Relaxed structures: BePbF4

In BePbF4, every Pb atom was replaced by Ge or Sr. Each began in the structure of BePbF4, and the atoms and the lattice relaxed within its symmetry.

BePbF4 (Pnma), unstable to distortion according to a learned potential, relaxed in rev-vdW-DF2 (Quantum ESPRESSO):
{"group": "Pnma", "cell": {"a": 8.953, "b": 5.366, "c": 7.234}, "sites": [["Be", "4c", 0.0734, 0.25, 0.7578], ["F", "4c", 0.1666, 0.25, 0.5743], ["F", "4c", 0.1985, 0.25, 0.9113], ["F", "8d", 0.0168, 0.5067, 0.2271], ["Pb", "4c", 0.2285, 0.25, 0.2491]]}
